Relaxed structures: HgZn4Te5

One point defect at a time was put into HgZn4Te5: Zn vacancy (site 1 of 2); Te vacancy (site 2 of 3); Cu interstitial. The perfect cell has 30 atoms. Its lattice was held, and the atoms relaxed.

HgZn4Te5 (I-4m2), relaxed in r2SCAN+D3(BJ)-ATM:
{"group": "I-4m2", "cell": {"a": 4.363, "c": 30.937}, "sites": [["Hg", "2a", 0, 0, 0], ["Te", "2d", 0, 0.5, 0.75], ["Te", "4f", 0, 0.5, 0.1533], ["Te", "4f", 0, 0.5, 0.557], ["Zn", "4e", 0, 0, 0.2017], ["Zn", "4e", 0, 0, 0.3952]]}

A neutral Zn vacancy (site 1 of 2) in HgZn4Te5 (I-4m2), 30-atom cell, spin-polarized, relaxed in r2SCAN:
29
Lattice="4.3831 4.3831 0 4.3831 -8.7662 0 2.1915 2.1915 -15.55" pbc="T T T"
Te 4.381 -2.192 -13.778
Te 8.766 -2.192 -13.779
Te 4.385 2.192 -13.778
Zn 4.383 0 -12.258
Zn 8.758 -0.001 -12.262
Zn 4.391 4.384 -12.262
Te 6.575 -4.383 -10.763
Te 6.574 0.003 -10.75
Te 6.576 4.38 -10.75
Zn 6.521 -2.195 -9.215
Zn 2.245 2.195 -9.215
Zn 6.575 2.192 -9.165
Te 8.766 -2.192 -7.774
Te 4.382 -2.132 -7.694
Te 4.384 2.132 -7.694
Zn 4.352 -4.35 -6.275
Zn 4.415 4.35 -6.275
Te 6.575 -4.383 -4.769
Te 2.247 0.001 -4.845
Te 6.519 -0.001 -4.845
Zn 2.192 -2.192 -3.379
Zn 6.58 -2.141 -3.325
Zn 2.186 2.141 -3.325
Te 4.383 -6.575 -1.787
Te 4.378 -2.192 -1.807
Te 4.388 2.192 -1.807
Hg 4.382 -4.373 -0.022
Hg 4.383 0 -0.031
Hg 4.384 4.373 -0.022

A neutral Zn vacancy (site 1 of 2) in HgZn4Te5 (I-4m2), 30-atom cell, spin-polarized, relaxed in PBEsol (doubtful):
29
Lattice="4.3527 4.3527 0 4.3527 -8.7055 0 2.1764 2.1764 -15.3832" pbc="T T T"
Te 4.353 -2.179 -13.636
Te 8.705 -2.176 -13.636
Te 4.353 2.179 -13.636
Zn 4.353 0 -12.119
Zn 8.699 -0.003 -12.12
Zn 4.359 4.355 -12.12
Te 6.529 -4.353 -10.62
Te 6.529 0.011 -10.61
Te 6.529 4.342 -10.61
Zn 6.464 -2.176 -9.086
Zn 2.242 2.176 -9.086
Zn 6.529 2.176 -9.022
Te 8.705 -2.176 -7.676
Te 4.351 -2.06 -7.545
Te 4.355 2.06 -7.545
Zn 4.31 -4.311 -6.201
Zn 4.395 4.311 -6.201
Te 2.295 0 -4.861
Te 6.41 0 -4.861
Te 6.529 -4.353 -4.727
Zn 2.176 -2.176 -3.391
Zn 6.529 -2.111 -3.316
Zn 2.176 2.111 -3.316
Te 4.353 -6.529 -1.795
Te 4.338 -2.178 -1.812
Te 4.367 2.177 -1.812
Hg 4.355 -4.344 -0.035
Hg 4.353 0 -0.042
Hg 4.351 4.344 -0.035

A neutral Zn vacancy (site 1 of 2) in HgZn4Te5 (I-4m2), 30-atom cell, spin-polarized, relaxed in r2SCAN+D3(BJ)-ATM:
29
Lattice="4.3635 4.3635 0 4.3635 -8.7269 0 2.1817 2.1817 -15.4683" pbc="T T T"
Te 4.362 -2.183 -13.705
Te 8.727 -2.182 -13.705
Te 4.365 2.183 -13.705
Zn 4.363 0 -12.19
Zn 8.721 -0.002 -12.193
Zn 4.37 4.365 -12.193
Te 6.545 -4.363 -10.697
Te 6.545 0.006 -10.687
Te 6.545 4.357 -10.687
Zn 6.487 -2.183 -9.159
Zn 2.24 2.183 -9.159
Zn 6.545 2.182 -9.106
Te 8.727 -2.182 -7.731
Te 4.362 -2.099 -7.634
Te 4.365 2.099 -7.634
Zn 4.328 -4.327 -6.244
Zn 4.399 4.327 -6.244
Te 2.26 0.001 -4.841
Te 6.466 -0.001 -4.841
Te 6.545 -4.363 -4.747
Zn 2.182 -2.182 -3.375
Zn 6.548 -2.127 -3.316
Zn 2.179 2.127 -3.316
Te 4.363 -6.545 -1.788
Te 4.355 -2.184 -1.804
Te 4.372 2.184 -1.804
Hg 4.363 -4.355 -0.024
Hg 4.363 0 -0.034
Hg 4.364 4.355 -0.024

A neutral Te vacancy (site 2 of 3) in HgZn4Te5 (I-4m2), 30-atom cell, relaxed in r2SCAN:
29
Lattice="4.3831 4.3831 0 4.3831 -8.7662 0 2.1915 2.1915 -15.55" pbc="T T T"
Hg 6.594 -6.442 -15.512
Hg 6.575 -2.192 -15.471
Hg 6.555 2.059 -15.512
Te 4.355 -2.172 -13.744
Te 8.794 -2.211 -13.744
Te 4.383 2.192 -13.738
Zn 3.421 0.02 -12.418
Zn 5.345 4.363 -12.418
Zn 8.766 0 -12.274
Te 6.753 -4.352 -10.961
Te 6.396 -0.031 -10.961
Zn 6.575 -2.192 -9.473
Zn 6.543 -6.026 -9.065
Zn 6.606 1.643 -9.065
Te 4.423 -2.191 -7.816
Te 8.726 -2.192 -7.816
Te 4.383 2.192 -7.775
Zn 4.383 -4.383 -6.265
Zn 4.335 -0.023 -6.246
Zn 4.431 4.406 -6.246
Te 6.592 -4.39 -4.792
Te 6.557 0.007 -4.792
Te 2.192 0 -4.722
Zn 6.575 -2.192 -3.276
Zn 2.141 -2.215 -3.205
Zn 2.242 2.215 -3.205
Te 4.382 -6.525 -1.801
Te 4.384 -2.241 -1.801
Te 4.383 2.192 -1.677

A neutral Te vacancy (site 2 of 3) in HgZn4Te5 (I-4m2), 30-atom cell, relaxed in PBEsol:
29
Lattice="4.3527 4.3527 0 4.3527 -8.7055 0 2.1764 2.1764 -15.3832" pbc="T T T"
Hg 6.551 -6.414 -15.331
Hg 6.529 -2.176 -15.301
Hg 6.507 2.061 -15.331
Te 8.734 -2.219 -13.583
Te 4.325 -2.134 -13.583
Te 4.353 2.176 -13.561
Zn 3.416 0.029 -12.206
Zn 8.705 0 -12.168
Zn 5.29 4.323 -12.206
Te 6.739 -4.317 -10.89
Te 6.319 -0.036 -10.89
Zn 6.529 -2.176 -9.392
Zn 6.503 -5.993 -9.002
Zn 6.556 1.64 -9.002
Te 4.398 -2.179 -7.752
Te 8.661 -2.173 -7.752
Te 4.353 2.176 -7.699
Zn 4.353 -4.353 -6.212
Zn 4.308 -0.026 -6.192
Zn 4.398 4.379 -6.192
Te 6.545 -4.358 -4.741
Te 2.176 0 -4.672
Te 6.513 0.005 -4.741
Zn 2.129 -2.201 -3.171
Zn 6.529 -2.176 -3.234
Zn 2.224 2.201 -3.171
Te 4.353 -6.486 -1.765
Te 4.353 -2.219 -1.765
Te 4.353 2.176 -1.649

A neutral Te vacancy (site 2 of 3) in HgZn4Te5 (I-4m2), 30-atom cell, relaxed in r2SCAN+D3(BJ)-ATM:
29
Lattice="4.3635 4.3635 0 4.3635 -8.7269 0 2.1817 2.1817 -15.4683" pbc="T T T"
Hg 6.573 -6.412 -15.422
Hg 6.545 -2.182 -15.375
Hg 6.517 2.048 -15.422
Te 8.762 -2.222 -13.659
Te 4.329 -2.142 -13.659
Te 4.363 2.182 -13.637
Zn 3.417 0.031 -12.272
Zn 5.31 4.333 -12.272
Zn 8.727 0 -12.235
Te 6.738 -4.333 -10.925
Te 6.353 -0.03 -10.925
Zn 6.545 -2.182 -9.436
Zn 6.516 -6.024 -9.051
Zn 6.574 1.661 -9.051
Te 4.403 -2.179 -7.793
Te 8.687 -2.185 -7.793
Te 4.363 2.182 -7.75
Zn 4.363 -4.363 -6.247
Zn 4.318 -0.023 -6.224
Zn 4.409 4.386 -6.224
Te 6.561 -4.369 -4.773
Te 6.529 0.006 -4.773
Te 2.182 0 -4.703
Zn 6.545 -2.182 -3.259
Zn 2.131 -2.207 -3.191
Zn 2.233 2.207 -3.191
Te 4.362 -6.494 -1.787
Te 4.364 -2.232 -1.787
Te 4.363 2.182 -1.664

A neutral Cu interstitial in HgZn4Te5 (I-4m2), 30-atom cell, relaxed in r2SCAN:
31
Lattice="4.3831 4.3831 0 4.3831 -8.7662 0 2.1915 2.1915 -15.55" pbc="T T T"
Te 8.711 -2.247 -13.753
Te 4.424 -2.272 -13.74
Te 4.173 2.1 -13.745
Cu 6.487 3.06 -13.088
Zn 8.645 -4.438 -12.284
Zn 8.704 -0.069 -12.257
Zn 4.355 -0.066 -12.243
Te 6.505 -4.411 -10.758
Te 6.52 -0.044 -10.756
Te 6.492 4.317 -10.732
Zn 6.504 -2.228 -9.26
Zn 6.509 -6.553 -9.246
Zn 6.508 2.119 -9.239
Te 4.32 -2.228 -7.778
Te 8.698 -2.232 -7.785
Te 4.312 2.144 -7.778
Zn 4.321 -4.418 -6.295
Zn 8.693 -4.422 -6.292
Zn 4.314 -0.04 -6.287
Te 6.504 -4.398 -4.808
Te 2.121 -0.024 -4.821
Te 6.511 -0.016 -4.818
Zn 6.508 -6.601 -3.34
Zn 2.124 -2.207 -3.335
Zn 6.505 -2.197 -3.328
Te 4.317 -6.551 -1.864
Te 4.313 -2.164 -1.855
Te 4.315 2.187 -1.88
Hg 8.557 -4.369 -0.161
Hg 4.437 -4.342 -0.11
Hg 4.299 0.011 -0.075

A neutral Cu interstitial in HgZn4Te5 (I-4m2), 30-atom cell, relaxed in PBEsol:
31
Lattice="4.3527 4.3527 0 4.3527 -8.7055 0 2.1764 2.1764 -15.3832" pbc="T T T"
Te 4.386 -2.26 -13.623
Te 8.661 -2.232 -13.619
Te 4.154 2.084 -13.624
Cu 6.445 3.07 -12.923
Zn 8.6 -4.407 -12.161
Zn 4.31 -0.067 -12.125
Zn 8.636 -0.069 -12.142
Te 6.46 -4.37 -10.664
Te 6.469 -0.037 -10.658
Te 6.447 4.304 -10.6
Zn 6.459 -2.205 -9.172
Zn 6.463 -6.484 -9.146
Zn 6.462 2.105 -9.142
Te 4.292 -2.216 -7.697
Te 8.634 -2.216 -7.703
Te 4.28 2.13 -7.692
Zn 4.292 -4.391 -6.224
Zn 8.633 -4.391 -6.223
Zn 4.28 -0.044 -6.218
Te 2.104 -0.03 -4.76
Te 6.464 -0.014 -4.762
Te 6.46 -4.37 -4.748
Zn 6.467 -6.56 -3.297
Zn 2.104 -2.197 -3.284
Zn 6.456 -2.181 -3.289
Te 4.286 -6.508 -1.843
Te 4.283 -2.156 -1.821
Te 4.282 2.154 -1.834
Hg 8.52 -4.34 -0.159
Hg 4.404 -4.327 -0.102
Hg 4.271 -0.009 -0.059

A neutral Cu interstitial in HgZn4Te5 (I-4m2), 30-atom cell, relaxed in r2SCAN+D3(BJ)-ATM:
31
Lattice="4.3635 4.3635 0 4.3635 -8.7269 0 2.1817 2.1817 -15.4683" pbc="T T T"
Te 4.405 -2.274 -13.671
Te 8.673 -2.246 -13.682
Te 4.154 2.078 -13.678
Cu 6.458 3.059 -13.015
Zn 8.607 -4.428 -12.221
Zn 4.333 -0.076 -12.179
Zn 8.665 -0.08 -12.195
Te 6.476 -4.393 -10.703
Te 6.491 -0.045 -10.701
Te 6.462 4.299 -10.667
Zn 6.48 -6.523 -9.197
Zn 6.475 -2.218 -9.214
Zn 6.478 2.108 -9.188
Te 4.301 -2.22 -7.738
Te 8.658 -2.224 -7.745
Te 4.291 2.133 -7.736
Zn 4.302 -4.401 -6.262
Zn 8.654 -4.403 -6.26
Zn 4.294 -0.042 -6.254
Te 6.475 -4.377 -4.783
Te 2.111 -0.023 -4.796
Te 6.482 -0.015 -4.793
Zn 6.478 -6.57 -3.322
Zn 2.115 -2.197 -3.318
Zn 6.478 -2.186 -3.309
Te 4.299 -6.511 -1.852
Te 4.296 2.184 -1.872
Te 4.294 -2.145 -1.847
Hg 8.524 -4.34 -0.159
Hg 4.413 -4.307 -0.104
Hg 4.279 0.021 -0.074
